Relaxed structures: K2NaAlP2

The amount of Hg in K2NaAlP2 was varied, by putting it in place of one Na atom in cells of 60 and 24 atoms. In each cell the atoms and the lattice relaxed.

Hg substituting for Na in K2NaAlP2 (Ibam), 10% Hg, spin-polarized, relaxed in r2SCAN:
{"group": "C2", "cell": {"a": 19.935, "b": 14.577, "c": 14.182, "beta": 132.65}, "sites": [["Al", "2a", 0, 0.3498, 0], ["Al", "2b", 0, 0.8502, 0.5], ["Al", "4c", 0.1, 0.85, 0.3998], ["Al", "4c", 0.1018, 0.3495, 0.9034], ["Al", "4c", 0.1979, 0.8503, 0.2973], ["Al", "4c", 0.2037, 0.3501, 0.8058], ["Hg", "2b", 0, 0.3506, 0.5], ["K", "4c", 0.0459, 0.0274, 0.1949], ["K", "4c", 0.0469, 0.1764, 0.6918], ["K", "4c", 0.0539, 0.5247, 0.2068], ["K", "4c", 0.0545, 0.6744, 0.7063], ["K", "4c", 0.1422, 0.6728, 0.0882], ["K", "4c", 0.1447, 0.5243, 0.5951], ["K", "4c", 0.1543, 0.1737, 0.1072], ["K", "4c", 0.1548, 0.0254, 0.6061], ["K", "4c", 0.2422, 0.0271, 0.9882], ["K", "4c", 0.247, 0.1737, 0.4955], ["Na", "2a", 0, 0.8506, 0], ["Na", "4c", 0.0975, 0.3496, 0.4028], ["Na", "4c", 0.0991, 0.8506, 0.8983], ["Na", "4c", 0.1994, 0.3492, 0.3014], ["Na", "4c", 0.1995, 0.8501, 0.7983], ["P", "4c", 0.0284, 0.2593, 0.1689], ["P", "4c", 0.0287, 0.9417, 0.6681], ["P", "4c", 0.0699, 0.7585, 0.2304], ["P", "4c", 0.0757, 0.4435, 0.7391], ["P", "4c", 0.129, 0.759, 0.5682], ["P", "4c", 0.1296, 0.4407, 0.0707], ["P", "4c", 0.1691, 0.9419, 0.1291], ["P", "4c", 0.176, 0.2564, 0.6389], ["P", "4c", 0.2297, 0.9403, 0.4681], ["P", "4c", 0.2309, 0.2587, 0.9719]]}

Hg substituting for Na in K2NaAlP2 (Ibam), 10% Hg, spin-polarized, relaxed in PBEsol:
{"group": "C2", "cell": {"a": 19.828, "b": 14.505, "c": 14.103, "beta": 132.74}, "sites": [["Al", "2a", 0, 0.3499, 0], ["Al", "2b", 0, 0.8501, 0.5], ["Al", "4c", 0.1002, 0.8499, 0.4001], ["Al", "4c", 0.1011, 0.3495, 0.9022], ["Al", "4c", 0.1987, 0.8505, 0.2985], ["Al", "4c", 0.2025, 0.3501, 0.8038], ["Hg", "2b", 0, 0.3502, 0.5], ["K", "4c", 0.0466, 0.0272, 0.196], ["K", "4c", 0.0469, 0.176, 0.6926], ["K", "4c", 0.0533, 0.5255, 0.2055], ["K", "4c", 0.0534, 0.6742, 0.7047], ["K", "4c", 0.1447, 0.6729, 0.0916], ["K", "4c", 0.145, 0.5244, 0.5951], ["K", "4c", 0.1534, 0.0257, 0.6046], ["K", "4c", 0.1535, 0.1735, 0.1058], ["K", "4c", 0.2442, 0.0271, 0.9915], ["K", "4c", 0.2473, 0.1735, 0.4955], ["Na", "2a", 0, 0.8502, 0], ["Na", "4c", 0.0982, 0.3497, 0.4019], ["Na", "4c", 0.0993, 0.8502, 0.8988], ["Na", "4c", 0.1995, 0.3497, 0.3007], ["Na", "4c", 0.1997, 0.8502, 0.7991], ["P", "4c", 0.0289, 0.2577, 0.1691], ["P", "4c", 0.0289, 0.9428, 0.6685], ["P", "4c", 0.0705, 0.757, 0.2309], ["P", "4c", 0.0734, 0.4439, 0.735], ["P", "4c", 0.1293, 0.7575, 0.5688], ["P", "4c", 0.1294, 0.4425, 0.0697], ["P", "4c", 0.1697, 0.9429, 0.1297], ["P", "4c", 0.1731, 0.2561, 0.6351], ["P", "4c", 0.2298, 0.9421, 0.4688], ["P", "4c", 0.2303, 0.2574, 0.9708]]}

Hg substituting for Na in K2NaAlP2 (Ibam), 25% Hg, relaxed in r2SCAN:
24
Lattice="-3.3333 -7.2936 3.1263 3.3333 -7.2936 -3.1263 6.6644 0 6.2503" pbc="T T T"
Na 3.328 -7.292 -1.491
K 1.744 -9.856 0.04
P 5.395 -8.651 -0.015
P 1.269 -5.93 -0.005
K 1.555 -2.556 0.002
Al -0.042 -7.29 1.563
Hg 3.332 -7.336 1.562
Al 6.707 -7.29 1.561
K 4.921 -9.856 3.085
P 1.27 -8.651 3.14
P 7.997 -8.618 3.135
P -1.334 -5.962 3.137
P 5.396 -5.93 3.13
K 1.759 -4.757 3.079
K 5.11 -2.556 3.123
K 1.573 -12.051 3.172
Na 3.337 -7.292 4.616
Al -0.001 -7.271 4.689
Al 6.665 -7.304 4.687
P 5.333 -8.618 6.24
P 1.332 -5.962 6.24
K 4.891 -4.717 6.249
K 5.105 -12.011 6.252
Na 3.331 -7.287 7.814

Hg substituting for Na in K2NaAlP2 (Ibam), 25% Hg, relaxed in PBEsol:
24
Lattice="-3.2966 -7.2624 3.1121 3.2966 -7.2624 -3.1121 6.5889 0 6.2197" pbc="T T T"
Na 3.291 -7.26 -1.509
K 1.73 -9.814 0.032
P 5.3 -8.622 -0.016
P 1.286 -5.895 -0.005
K 1.562 -2.549 -0.003
Al -0.021 -7.26 1.556
Hg 3.295 -7.296 1.554
Al 6.611 -7.26 1.552
K 1.557 -11.995 3.146
K 4.86 -9.814 3.077
P 1.29 -8.622 3.125
P 7.9 -8.606 3.111
P -1.313 -5.915 3.114
P 5.304 -5.895 3.114
K 1.736 -4.732 3.075
K 5.028 -2.549 3.112
Na 3.299 -7.26 4.618
Al 6.589 -7.277 4.664
Al -0.002 -7.239 4.666
K 5.027 -11.958 6.214
P 5.279 -8.606 6.217
P 1.31 -5.915 6.219
K 4.855 -4.696 6.227
Na 3.293 -7.259 7.776
